Relaxed structures: AgIn2NiBi2

In AgIn2NiBi2, a fraction x of the Bi atoms was replaced by Sb. Every composition used one cell of 12 atoms with 4 of these sites, and the atoms and the lattice relaxed.

AgIn2NiBi2 (F222), relaxed in BEEF-vdW (VASP):
{"group": "F222", "cell": {"a": 5.743, "b": 10.057, "c": 10.065}, "sites": [["Ag", "4b", 0, 0, 0.5], ["Bi", "8h", 0.25, 0.25, 0.5884], ["In", "8i", 0.25, 0.0856, 0.25], ["Ni", "4a", 0, 0, 0]]}

AgIn2NiBi2 (F222), relaxed in r2SCAN+rVV10 (our DFT code):
{"group": "F222", "cell": {"a": 5.631, "b": 9.708, "c": 9.753}, "sites": [["Ag", "4b", 0, 0, 0.5], ["Bi", "8h", 0.25, 0.25, 0.5877], ["In", "8i", 0.25, 0.0854, 0.25], ["Ni", "4a", 0, 0, 0]]}

AgIn2NiBi2 (F222), relaxed in mBEEF (VASP):
{"group": "F222", "cell": {"a": 5.617, "b": 9.731, "c": 9.781}, "sites": [["Ag", "4b", 0, 0, 0.5], ["Bi", "8h", 0.25, 0.25, 0.588], ["In", "8i", 0.25, 0.0863, 0.25], ["Ni", "4a", 0, 0, 0]]}

AgIn2NiBi2 (F222), relaxed in HSE06 (our DFT code):
{"group": "F222", "cell": {"a": 5.674, "b": 9.746, "c": 9.804}, "sites": [["Ag", "4b", 0, 0, 0.5], ["Bi", "8h", 0.25, 0.25, 0.5873], ["In", "8i", 0.25, 0.0854, 0.25], ["Ni", "4a", 0, 0, 0]]}

AgIn2NiBi2 (F222), relaxed in LDA (CP2K):
{"group": "F222", "cell": {"a": 5.526, "b": 9.586, "c": 9.76}, "sites": [["Ag", "4b", 0, 0, 0.5], ["Bi", "8i", 0.25, 0.088, 0.25], ["In", "8h", 0.25, 0.25, 0.5841], ["Ni", "4a", 0, 0, 0]]}

Ag2In4Ni2Bi3Sb (C2), unstable to distortion according to a learned potential, relaxed in PBEsol (our DFT code):
{"group": "C2", "cell": {"a": 9.598, "b": 9.715, "c": 5.58, "beta": 90.35}, "sites": [["Ag", "4c", 0.2469, 0.2474, 0.7503], ["Bi", "2a", 0, 0.8424, 0], ["Bi", "2b", 0, 0.3429, 0.5], ["Bi", "2b", 0, 0.6672, 0.5], ["In", "4c", 0.1631, 0.9991, 0.4993], ["In", "4c", 0.1634, 0.5002, 0.9984], ["Ni", "4c", 0.2329, 0.2453, 0.2426], ["Sb", "2a", 0, 0.1636, 0]]}

Ag2In4Ni2Bi3Sb (C2), unstable to distortion according to a learned potential, relaxed in BEEF-vdW (VASP):
{"group": "C2", "cell": {"a": 9.925, "b": 10.109, "c": 5.722, "beta": 90.52}, "sites": [["Ag", "4c", 0.246, 0.2477, 0.7489], ["Bi", "2a", 0, 0.8425, 0], ["Bi", "2b", 0, 0.3474, 0.5], ["Bi", "2b", 0, 0.6688, 0.5], ["In", "4c", 0.1623, 0.0002, 0.4981], ["In", "4c", 0.1635, 0.5, 0.9985], ["Ni", "4c", 0.2226, 0.2426, 0.2395], ["Sb", "2a", 0, 0.1605, 0]]}

Ag2In4Ni2Bi3Sb (C2), unstable to distortion according to a learned potential, relaxed in r2SCAN+rVV10 (our DFT code):
{"group": "C2", "cell": {"a": 9.601, "b": 9.775, "c": 5.614, "beta": 90.4}, "sites": [["Ag", "4c", 0.2458, 0.2472, 0.7497], ["Bi", "2a", 0, 0.8407, 0], ["Bi", "2b", 0, 0.3466, 0.5], ["Bi", "2b", 0, 0.6699, 0.5], ["In", "4c", 0.1631, 0.0001, 0.4978], ["In", "4c", 0.1634, 0.4997, 0.9989], ["Ni", "4c", 0.2271, 0.244, 0.2406], ["Sb", "2a", 0, 0.1609, 0]]}

Ag2In4Ni2Bi3Sb (C2), unstable to distortion according to a learned potential, relaxed in HSE06 (our DFT code):
{"group": "C2", "cell": {"a": 9.664, "b": 9.852, "c": 5.649, "beta": 90.09}, "sites": [["Ag", "4c", 0.2457, 0.249, 0.747], ["Bi", "2a", 0, 0.839, 0], ["Bi", "2b", 0, 0.3473, 0.5], ["Bi", "2b", 0, 0.6698, 0.5], ["In", "4c", 0.1622, 0.0025, 0.4942], ["In", "4c", 0.1635, 0.4997, 0.0014], ["Ni", "4c", 0.2197, 0.2413, 0.2355], ["Sb", "2a", 0, 0.159, 0]]}

AgIn2NiBiSb (C2), relaxed in r2SCAN (our DFT code):
{"group": "C2", "cell": {"a": 5.632, "b": 9.861, "c": 5.479, "beta": 119.95}, "sites": [["Ag", "2a", 0, 0.4924, 0], ["Bi", "2b", 0, 0.598, 0.5], ["In", "4c", 0.1657, 0.2485, 0.8245], ["Ni", "2a", 0, 0.9928, 0], ["Sb", "2b", 0, 0.9198, 0.5]]}

AgIn2NiBiSb (C2), relaxed in PBEsol (our DFT code):
{"group": "C2", "cell": {"a": 5.566, "b": 9.711, "c": 5.47, "beta": 120.12}, "sites": [["Ag", "2a", 0, 0.494, 0], ["Bi", "2b", 0, 0.5959, 0.5], ["In", "4c", 0.1647, 0.2488, 0.8243], ["Ni", "2a", 0, 0.9945, 0], ["Sb", "2b", 0, 0.918, 0.5]]}

AgIn2NiBiSb (C2), relaxed in BEEF-vdW (VASP):
{"group": "C2", "cell": {"a": 5.712, "b": 10.098, "c": 5.604, "beta": 119.78}, "sites": [["Ag", "2a", 0, 0.4933, 0], ["Bi", "2b", 0, 0.5983, 0.5], ["In", "4c", 0.1649, 0.2487, 0.8236], ["Ni", "2a", 0, 0.9929, 0], ["Sb", "2b", 0, 0.918, 0.5]]}

AgIn2NiBiSb (C2), relaxed in r2SCAN+rVV10 (our DFT code):
{"group": "C2", "cell": {"a": 5.602, "b": 9.771, "c": 5.463, "beta": 120.05}, "sites": [["Ag", "2a", 0, 0.4927, 0], ["Bi", "2b", 0, 0.5975, 0.5], ["In", "4c", 0.1653, 0.2484, 0.8241], ["Ni", "2a", 0, 0.9938, 0], ["Sb", "2b", 0, 0.9193, 0.5]]}

AgIn2NiBiSb (C2), relaxed in HSE06 (our DFT code):
{"group": "C2", "cell": {"a": 5.636, "b": 9.825, "c": 5.494, "beta": 120.17}, "sites": [["Ag", "2a", 0, 0.4943, 0], ["Bi", "2b", 0, 0.5966, 0.5], ["In", "4c", 0.165, 0.2493, 0.8235], ["Ni", "2a", 0, 0.9915, 0], ["Sb", "2b", 0, 0.919, 0.5]]}

AgIn2NiBiSb (C2), relaxed in LDA (CP2K):
{"group": "C2", "cell": {"a": 5.507, "b": 9.623, "c": 5.46, "beta": 119.88}, "sites": [["Ag", "2a", 0, 0.4946, 0], ["Bi", "2b", 0, 0.5963, 0.5], ["In", "4c", 0.1649, 0.2491, 0.8248], ["Ni", "2a", 0, 0.9939, 0], ["Sb", "2b", 0, 0.9169, 0.5]]}

Ag2In4Ni2BiSb3 (C2), unstable to distortion according to a learned potential, relaxed in PBEsol (our DFT code):
{"group": "C2", "cell": {"a": 9.434, "b": 9.671, "c": 5.536, "beta": 90.46}, "sites": [["Ag", "4c", 0.2466, 0.7521, 0.2579], ["Bi", "2a", 0, 0.1631, 0], ["In", "4c", 0.1613, 0.0011, 0.4991], ["In", "4c", 0.1618, 0.4992, 0.0033], ["Ni", "4c", 0.2238, 0.7503, 0.754], ["Sb", "2a", 0, 0.8401, 0], ["Sb", "2b", 0, 0.3374, 0.5], ["Sb", "2b", 0, 0.6541, 0.5]]}

Ag2In4Ni2BiSb3 (C2), unstable to distortion according to a learned potential, relaxed in BEEF-vdW (VASP):
{"group": "C2", "cell": {"a": 9.812, "b": 10.036, "c": 5.663, "beta": 91.31}, "sites": [["Ag", "4c", 0.2456, 0.7508, 0.2629], ["Bi", "2a", 0, 0.1679, 0], ["In", "4c", 0.1607, 0.9999, 0.498], ["In", "4c", 0.162, 0.4988, 0.0036], ["Ni", "4c", 0.2071, 0.7487, 0.7603], ["Sb", "2a", 0, 0.8465, 0], ["Sb", "2b", 0, 0.3393, 0.5], ["Sb", "2b", 0, 0.65, 0.5]]}

Ag2In4Ni2BiSb3 (C2), unstable to distortion according to a learned potential, relaxed in r2SCAN+rVV10 (our DFT code):
{"group": "C2", "cell": {"a": 9.514, "b": 9.736, "c": 5.558, "beta": 92.11}, "sites": [["Ag", "4c", 0.2455, 0.7488, 0.2679], ["Bi", "2a", 0, 0.1719, 0], ["In", "4c", 0.16, 0.9976, 0.5006], ["In", "4c", 0.1629, 0.4987, 0.0023], ["Ni", "4c", 0.2106, 0.7497, 0.7659], ["Sb", "2a", 0, 0.8485, 0], ["Sb", "2b", 0, 0.3395, 0.5], ["Sb", "2b", 0, 0.6504, 0.5]]}

Ag2In4Ni2BiSb3 (C2), unstable to distortion according to a learned potential, relaxed in HSE06 (our DFT code):
{"group": "C2", "cell": {"a": 9.63, "b": 9.795, "c": 5.576, "beta": 92.2}, "sites": [["Ag", "4c", 0.2466, 0.7493, 0.2681], ["Bi", "2a", 0, 0.1715, 0], ["In", "4c", 0.1594, 0.9975, 0.5007], ["In", "4c", 0.1627, 0.4985, 0.003], ["Ni", "4c", 0.2019, 0.7482, 0.7661], ["Sb", "2a", 0, 0.8486, 0], ["Sb", "2b", 0, 0.3424, 0.5], ["Sb", "2b", 0, 0.6505, 0.5]]}

AgIn2NiSb2 (F222), relaxed in r2SCAN (our DFT code):
{"group": "F222", "cell": {"a": 5.592, "b": 9.345, "c": 9.775}, "sites": [["Ag", "4b", 0, 0, 0.5], ["In", "8i", 0.25, 0.089, 0.25], ["Ni", "4a", 0, 0, 0], ["Sb", "8h", 0.25, 0.25, 0.5905]]}

AgIn2NiSb2 (F222), relaxed in PBEsol (our DFT code) (doubtful: it relaxed to a cell whose proportions differ from the given one's by over 8%):
{"group": "F222", "cell": {"a": 5.526, "b": 9.308, "c": 9.633}, "sites": [["Ag", "4b", 0, 0, 0.5], ["In", "8i", 0.25, 0.0891, 0.25], ["Ni", "4a", 0, 0, 0], ["Sb", "8h", 0.25, 0.25, 0.5901]]}

AgIn2NiSb2 (F222), relaxed in BEEF-vdW (VASP):
{"group": "F222", "cell": {"a": 5.67, "b": 9.53, "c": 10.021}, "sites": [["Ag", "4b", 0, 0, 0.5], ["In", "8i", 0.25, 0.0891, 0.25], ["Ni", "4a", 0, 0, 0], ["Sb", "8h", 0.25, 0.25, 0.5912]]}

AgIn2NiSb2 (F222), relaxed in r2SCAN+rVV10 (our DFT code):
{"group": "F222", "cell": {"a": 5.561, "b": 9.312, "c": 9.688}, "sites": [["Ag", "4b", 0, 0, 0.5], ["In", "8i", 0.25, 0.0892, 0.25], ["Ni", "4a", 0, 0, 0], ["Sb", "8h", 0.25, 0.25, 0.5906]]}

AgIn2NiSb2 (F222), relaxed in HSE06 (our DFT code):
{"group": "F222", "cell": {"a": 5.591, "b": 9.366, "c": 9.716}, "sites": [["Ag", "4b", 0, 0, 0.5], ["In", "8i", 0.25, 0.0894, 0.25], ["Ni", "4a", 0, 0, 0], ["Sb", "8h", 0.25, 0.25, 0.5901]]}
